Relaxed structures: LaZn2Pt3

A uniaxial stress strained LaZn2Pt3 along [010]. Positive strain is tensile. Indices refer to the conventional cell of the ordered crystal (Cmmm). On the hexagonal axes of the simpler crystal in which Zn and Pt aren't told apart, [010] is of the type <10-10>. The atoms and the rest of the lattice relaxed, so that the only stress is the imposed one.

LaZn2Pt3 (Cmmm), relaxed in PBE (CP2K):
{"group": "Cmmm", "cell": {"a": 5.338, "b": 9.552, "c": 4.388}, "sites": [["La", "2a", 0, 0, 0], ["Pt", "2c", 0, 0.5, 0.5], ["Pt", "4i", 0, 0.321, 0], ["Zn", "4f", 0.25, 0.25, 0.5]]}

LaZn2Pt3 (Cmmm), -0.8% uniaxial strain along [010], relaxed in PBEsol (VASP):
{"group": "Cmmm", "cell": {"a": 5.268, "b": 9.281, "c": 4.341}, "sites": [["La", "2a", 0, 0, 0], ["Pt", "2c", 0, 0.5, 0.5], ["Pt", "4i", 0, 0.3214, 0], ["Zn", "4f", 0.25, 0.25, 0.5]]}

LaZn2Pt3 (Cmmm), -0.8% uniaxial strain along [010], relaxed in PBE (CP2K):
{"group": "Cmmm", "cell": {"a": 5.355, "b": 9.476, "c": 4.401}, "sites": [["La", "2a", 0, 0, 0], ["Pt", "2c", 0, 0.5, 0.5], ["Pt", "4i", 0, 0.3215, 0], ["Zn", "4f", 0.25, 0.25, 0.5]]}

LaZn2Pt3 (Cmmm), +0.8% uniaxial strain along [010], relaxed in PBEsol (VASP):
{"group": "Cmmm", "cell": {"a": 5.235, "b": 9.431, "c": 4.316}, "sites": [["La", "2a", 0, 0, 0], ["Pt", "2c", 0, 0.5, 0.5], ["Pt", "4i", 0, 0.3206, 0], ["Zn", "4f", 0.25, 0.25, 0.5]]}

LaZn2Pt3 (Cmmm), +0.8% uniaxial strain along [010], relaxed in PBE (CP2K):
{"group": "Cmmm", "cell": {"a": 5.321, "b": 9.629, "c": 4.375}, "sites": [["La", "2a", 0, 0, 0], ["Pt", "2c", 0, 0.5, 0.5], ["Pt", "4i", 0, 0.3206, 0], ["Zn", "4f", 0.25, 0.25, 0.5]]}

LaZn2Pt3 (Cmmm), +1.6% uniaxial strain along [010], relaxed in PBEsol (VASP):
{"group": "Cmmm", "cell": {"a": 5.219, "b": 9.506, "c": 4.304}, "sites": [["La", "2a", 0, 0, 0], ["Pt", "2c", 0, 0.5, 0.5], ["Pt", "4i", 0, 0.3203, 0], ["Zn", "4f", 0.25, 0.25, 0.5]]}

LaZn2Pt3 (Cmmm), +1.6% uniaxial strain along [010], relaxed in PBE (CP2K):
{"group": "Cmmm", "cell": {"a": 5.305, "b": 9.705, "c": 4.364}, "sites": [["La", "2a", 0, 0, 0], ["Pt", "2c", 0, 0.5, 0.5], ["Pt", "4i", 0, 0.3203, 0], ["Zn", "4f", 0.25, 0.25, 0.5]]}

LaZn2Pt3 (Cmmm), +1.6% uniaxial strain along [010], other dimensions held, relaxed in PBEsol (VASP):
{"group": "Cmmm", "cell": {"a": 5.252, "b": 9.506, "c": 4.328}, "sites": [["La", "2a", 0, 0, 0], ["Pt", "2c", 0, 0.5, 0.5], ["Pt", "4i", 0, 0.3204, 0], ["Zn", "4f", 0.25, 0.25, 0.5]]}

LaZn2Pt3 (Cmmm), +1.6% uniaxial strain along [010], other dimensions held, relaxed in PBE (CP2K):
{"group": "Cmmm", "cell": {"a": 5.338, "b": 9.705, "c": 4.388}, "sites": [["La", "2a", 0, 0, 0], ["Pt", "2c", 0, 0.5, 0.5], ["Pt", "4i", 0, 0.3203, 0], ["Zn", "4f", 0.25, 0.25, 0.5]]}
